Relaxed structures: WAl5

In WAl5, every W atom was replaced by Nb, Mo or Ta. Each began in the structure of WAl5, and the atoms and the lattice relaxed within its symmetry.

WAl5 (R32), relaxed in LDA (VASP):
{"group": "R32", "cell": {"a": 4.877, "c": 13.025}, "sites": [["Al", "6c", 0, 0, 0.3379], ["Al", "9e", 0, 0.6561, 0.5], ["W", "3a", 0, 0, 0]]}

WAl5 (R32), relaxed in TM (VASP):
{"group": "R32", "cell": {"a": 4.876, "c": 13.101}, "sites": [["Al", "6c", 0, 0, 0.3373], ["Al", "9e", 0, 0.6586, 0.5], ["W", "3a", 0, 0, 0]]}

WAl5 (R32), relaxed in HSEsol (our DFT code):
{"group": "R32", "cell": {"a": 4.883, "c": 13.055}, "sites": [["Al", "6c", 0, 0, 0.3382], ["Al", "9e", 0, 0.6559, 0.5], ["W", "3a", 0, 0, 0]]}

NbAl5 (R32), relaxed in PBEsol (our DFT code):
{"group": "R32", "cell": {"a": 5.012, "c": 13.28}, "sites": [["Al", "6c", 0, 0, 0.3399], ["Al", "9e", 0, 0.6572, 0.5], ["Nb", "3a", 0, 0, 0]]}

NbAl5 (R32), relaxed in LDA (VASP):
{"group": "R32", "cell": {"a": 4.982, "c": 13.191}, "sites": [["Al", "6c", 0, 0, 0.3401], ["Al", "9e", 0, 0.657, 0.5], ["Nb", "3a", 0, 0, 0]]}

NbAl5 (R32), relaxed in TM (VASP):
{"group": "R32", "cell": {"a": 4.986, "c": 13.273}, "sites": [["Al", "6c", 0, 0, 0.3391], ["Al", "9e", 0, 0.6602, 0.5], ["Nb", "3a", 0, 0, 0]]}

NbAl5 (R32), relaxed in HSE06 (our DFT code):
{"group": "R32", "cell": {"a": 5.04, "c": 13.23}, "sites": [["Al", "6c", 0, 0, 0.3408], ["Al", "9e", 0, 0.6523, 0.5], ["Nb", "3a", 0, 0, 0]]}

NbAl5 (R32), relaxed in HSEsol (our DFT code):
{"group": "R32", "cell": {"a": 5.013, "c": 13.176}, "sites": [["Al", "6c", 0, 0, 0.3407], ["Al", "9e", 0, 0.6527, 0.5], ["Nb", "3a", 0, 0, 0]]}

MoAl5 (R32), relaxed in r2SCAN (our DFT code):
{"group": "R32", "cell": {"a": 4.898, "c": 13.116}, "sites": [["Al", "6c", 0, 0, 0.3377], ["Al", "9e", 0, 0.6569, 0.5], ["Mo", "3a", 0, 0, 0]]}

MoAl5 (R32), relaxed in LDA (VASP):
{"group": "R32", "cell": {"a": 4.881, "c": 13.002}, "sites": [["Al", "6c", 0, 0, 0.3382], ["Al", "9e", 0, 0.6549, 0.5], ["Mo", "3a", 0, 0, 0]]}

MoAl5 (R32), relaxed in TM (VASP):
{"group": "R32", "cell": {"a": 4.883, "c": 13.092}, "sites": [["Al", "6c", 0, 0, 0.3375], ["Al", "9e", 0, 0.6578, 0.5], ["Mo", "3a", 0, 0, 0]]}

MoAl5 (R32), relaxed in HSE06 (our DFT code):
{"group": "R32", "cell": {"a": 4.913, "c": 13.07}, "sites": [["Al", "6c", 0, 0, 0.3387], ["Al", "9e", 0, 0.6539, 0.5], ["Mo", "3a", 0, 0, 0]]}

MoAl5 (R32), relaxed in HSEsol (our DFT code):
{"group": "R32", "cell": {"a": 4.887, "c": 13.018}, "sites": [["Al", "6c", 0, 0, 0.3386], ["Al", "9e", 0, 0.654, 0.5], ["Mo", "3a", 0, 0, 0]]}

TaAl5 (R32), relaxed in r2SCAN (our DFT code):
{"group": "R32", "cell": {"a": 4.995, "c": 13.287}, "sites": [["Al", "6c", 0, 0, 0.3392], ["Al", "9e", 0, 0.6584, 0.5], ["Ta", "3a", 0, 0, 0]]}

TaAl5 (R32), relaxed in PBEsol (our DFT code):
{"group": "R32", "cell": {"a": 5.004, "c": 13.268}, "sites": [["Al", "6c", 0, 0, 0.3396], ["Al", "9e", 0, 0.6564, 0.5], ["Ta", "3a", 0, 0, 0]]}

TaAl5 (R32), relaxed in LDA (VASP):
{"group": "R32", "cell": {"a": 4.976, "c": 13.182}, "sites": [["Al", "6c", 0, 0, 0.3399], ["Al", "9e", 0, 0.6562, 0.5], ["Ta", "3a", 0, 0, 0]]}

TaAl5 (R32), relaxed in TM (VASP):
{"group": "R32", "cell": {"a": 4.976, "c": 13.257}, "sites": [["Al", "6c", 0, 0, 0.3389], ["Al", "9e", 0, 0.6593, 0.5], ["Ta", "3a", 0, 0, 0]]}

TaAl5 (R32), relaxed in HSE06 (our DFT code):
{"group": "R32", "cell": {"a": 5.036, "c": 13.221}, "sites": [["Al", "6c", 0, 0, 0.3405], ["Al", "9e", 0, 0.6517, 0.5], ["Ta", "3a", 0, 0, 0]]}

TaAl5 (R32), relaxed in HSEsol (our DFT code):
{"group": "R32", "cell": {"a": 5.008, "c": 13.164}, "sites": [["Al", "6c", 0, 0, 0.3404], ["Al", "9e", 0, 0.6519, 0.5], ["Ta", "3a", 0, 0, 0]]}
